Relaxed structures: BaO

In BaO, every O atom was replaced by S, Se or Te. Each began in the structure of BaO, and the atoms and the lattice relaxed within its symmetry.

BaTe (Fm-3m), relaxed in r2SCAN (VASP):
{"group": "Fm-3m", "cell": {"a": 7.087}, "sites": [["Ba", "4a", 0, 0, 0], ["Te", "4b", 0, 0, 0.5]]}
